Relaxed structures: TiNbWN3

One point defect at a time was put into TiNbWN3: Nb vacancy; W vacancy. The perfect cell has 36 atoms. Its lattice was held, and the atoms relaxed.

A neutral Nb vacancy in TiNbWN3 (P-6), 36-atom cell, relaxed in r2SCAN:
{"group": "R3", "cell": {"a": 8.66, "c": 16.89}, "sites": [["N", "9b", 0.2089, 0.4267, 0.335], ["N", "9b", 0.2097, 0.4273, 0.1652], ["N", "9b", 0.2165, 0.4391, 0.4995], ["N", "9b", 0.2175, 0.4385, 0.6649], ["N", "9b", 0.2193, 0.7801, 0.8348], ["N", "9b", 0.2197, 0.4396, 0.0008], ["Nb", "3a", 0, 0, 0.0831], ["Nb", "3a", 0, 0, 0.252], ["Nb", "3a", 0, 0, 0.4259], ["Nb", "3a", 0, 0, 0.7402], ["Nb", "3a", 0, 0, 0.9145], ["Ti", "9b", 0.0017, 0.6667, 0.0834], ["Ti", "9b", 0.0077, 0.671, 0.25], ["W", "9b", 0.001, 0.3321, 0.0833], ["W", "9b", 0.0016, 0.3376, 0.9167]]}

A neutral Nb vacancy in TiNbWN3 (P-6), 36-atom cell, relaxed in PBEsol:
{"group": "R3", "cell": {"a": 8.612, "c": 16.804}, "sites": [["N", "9b", 0.2092, 0.4266, 0.3351], ["N", "9b", 0.21, 0.4272, 0.165], ["N", "9b", 0.2172, 0.4398, 0.4993], ["N", "9b", 0.2181, 0.4391, 0.6652], ["N", "9b", 0.2192, 0.78, 0.8347], ["N", "9b", 0.2198, 0.4398, 0.0009], ["Nb", "3a", 0, 0, 0.0832], ["Nb", "3a", 0, 0, 0.252], ["Nb", "3a", 0, 0, 0.4256], ["Nb", "3a", 0, 0, 0.7404], ["Nb", "3a", 0, 0, 0.9145], ["Ti", "9b", 0.0017, 0.6669, 0.0834], ["Ti", "9b", 0.0076, 0.6704, 0.25], ["W", "9b", 0.0008, 0.3371, 0.9167], ["W", "9b", 0.001, 0.332, 0.0833]]}

A neutral W vacancy in TiNbWN3 (P-6), 36-atom cell, relaxed in r2SCAN:
{"group": "R3", "cell": {"a": 8.66, "c": 16.89}, "sites": [["N", "9b", 0.2136, 0.4336, 0.6697], ["N", "9b", 0.2137, 0.4342, 0.4972], ["N", "9b", 0.2186, 0.1075, 0.6668], ["N", "9b", 0.2189, 0.1078, 0.5018], ["N", "9b", 0.2193, 0.1071, 0.1667], ["N", "9b", 0.2198, 0.107, 0.3312], ["Nb", "9b", 0.0015, 0.668, 0.4167], ["Nb", "9b", 0.0068, 0.6718, 0.5834], ["Ti", "9b", 0.0014, 0.334, 0.4167], ["Ti", "9b", 0.0019, 0.3295, 0.5834], ["W", "3a", 0, 0, 0.0761], ["W", "3a", 0, 0, 0.2483], ["W", "3a", 0, 0, 0.4164], ["W", "3a", 0, 0, 0.5849], ["W", "3a", 0, 0, 0.7572]]}

A neutral W vacancy in TiNbWN3 (P-6), 36-atom cell, relaxed in PBEsol:
{"group": "R3", "cell": {"a": 8.612, "c": 16.804}, "sites": [["N", "9b", 0.2135, 0.4334, 0.6697], ["N", "9b", 0.2136, 0.4342, 0.4972], ["N", "9b", 0.2186, 0.1075, 0.667], ["N", "9b", 0.2188, 0.1068, 0.1664], ["N", "9b", 0.2191, 0.1078, 0.5017], ["N", "9b", 0.2194, 0.1067, 0.3315], ["Nb", "9b", 0.0014, 0.668, 0.4167], ["Nb", "9b", 0.007, 0.6711, 0.5834], ["Ti", "9b", 0.0014, 0.3337, 0.4167], ["Ti", "9b", 0.0024, 0.3308, 0.5834], ["W", "3a", 0, 0, 0.076], ["W", "3a", 0, 0, 0.2483], ["W", "3a", 0, 0, 0.4165], ["W", "3a", 0, 0, 0.5849], ["W", "3a", 0, 0, 0.7572]]}
